Relaxed structures: Mg2SeTe

Biaxial strain was applied to Mg2SeTe in the (0001) plane. Positive strain is tensile. Indices refer to the conventional cell of the ordered crystal (R-3m). On the cubic axes of the simpler crystal in which Se and Te aren't told apart, (0001) is of the type {111}. The atoms and the rest of the lattice relaxed, so that the only stress is the imposed one.

Mg2SeTe (R-3m), -0.8% biaxial strain in the (0001) plane, relaxed in r2SCAN (VASP):
{"group": "R-3m", "cell": {"a": 4.004, "c": 19.882}, "sites": [["Mg", "6c", 0, 0, 0.2444], ["Se", "3b", 0, 0, 0.5], ["Te", "3a", 0, 0, 0]]}

Mg2SeTe (R-3m), -0.8% biaxial strain in the (0001) plane, relaxed in PBEsol (Quantum ESPRESSO):
{"group": "R-3m", "cell": {"a": 3.984, "c": 19.783}, "sites": [["Mg", "6c", 0, 0, 0.2443], ["Se", "3b", 0, 0, 0.5], ["Te", "3a", 0, 0, 0]]}

Mg2SeTe (R-3m), -0.8% biaxial strain in the (0001) plane, relaxed in WC (SIESTA):
{"group": "R-3m", "cell": {"a": 4.019, "c": 19.933}, "sites": [["Mg", "6c", 0, 0, 0.2446], ["Se", "3b", 0, 0, 0.5], ["Te", "3a", 0, 0, 0]]}

Mg2SeTe (R-3m), -1.6% biaxial strain in the (0001) plane, relaxed in r2SCAN (VASP):
{"group": "R-3m", "cell": {"a": 3.972, "c": 19.97}, "sites": [["Mg", "6c", 0, 0, 0.2444], ["Se", "3b", 0, 0, 0.5], ["Te", "3a", 0, 0, 0]]}

Mg2SeTe (R-3m), -1.6% biaxial strain in the (0001) plane, relaxed in PBEsol (Quantum ESPRESSO):
{"group": "R-3m", "cell": {"a": 3.952, "c": 19.883}, "sites": [["Mg", "6c", 0, 0, 0.2443], ["Se", "3b", 0, 0, 0.5], ["Te", "3a", 0, 0, 0]]}

Mg2SeTe (R-3m), -1.6% biaxial strain in the (0001) plane, relaxed in WC (SIESTA):
{"group": "R-3m", "cell": {"a": 3.987, "c": 20.033}, "sites": [["Mg", "6c", 0, 0, 0.2446], ["Se", "3b", 0, 0, 0.5], ["Te", "3a", 0, 0, 0]]}

Mg2SeTe (R-3m), -2.4% biaxial strain in the (0001) plane, relaxed in r2SCAN (VASP):
{"group": "R-3m", "cell": {"a": 3.94, "c": 20.058}, "sites": [["Mg", "6c", 0, 0, 0.2443], ["Se", "3b", 0, 0, 0.5], ["Te", "3a", 0, 0, 0]]}

Mg2SeTe (R-3m), -2.4% biaxial strain in the (0001) plane, relaxed in PBEsol (Quantum ESPRESSO):
{"group": "R-3m", "cell": {"a": 3.92, "c": 19.983}, "sites": [["Mg", "6c", 0, 0, 0.2443], ["Se", "3b", 0, 0, 0.5], ["Te", "3a", 0, 0, 0]]}

Mg2SeTe (R-3m), -2.4% biaxial strain in the (0001) plane, relaxed in WC (SIESTA):
{"group": "R-3m", "cell": {"a": 3.954, "c": 20.134}, "sites": [["Mg", "6c", 0, 0, 0.2445], ["Se", "3b", 0, 0, 0.5], ["Te", "3a", 0, 0, 0]]}

Mg2SeTe (R-3m), -2.4% biaxial strain in the (0001) plane, other dimensions held, relaxed in r2SCAN (VASP):
{"group": "R-3m", "cell": {"a": 3.94, "c": 19.795}, "sites": [["Mg", "6c", 0, 0, 0.2443], ["Se", "3b", 0, 0, 0.5], ["Te", "3a", 0, 0, 0]]}

Mg2SeTe (R-3m), -2.4% biaxial strain in the (0001) plane, other dimensions held, relaxed in PBEsol (Quantum ESPRESSO):
{"group": "R-3m", "cell": {"a": 3.92, "c": 19.683}, "sites": [["Mg", "6c", 0, 0, 0.2442], ["Se", "3b", 0, 0, 0.5], ["Te", "3a", 0, 0, 0]]}

Mg2SeTe (R-3m), -2.4% biaxial strain in the (0001) plane, other dimensions held, relaxed in WC (SIESTA):
{"group": "R-3m", "cell": {"a": 3.954, "c": 19.833}, "sites": [["Mg", "6c", 0, 0, 0.2445], ["Se", "3b", 0, 0, 0.5], ["Te", "3a", 0, 0, 0]]}
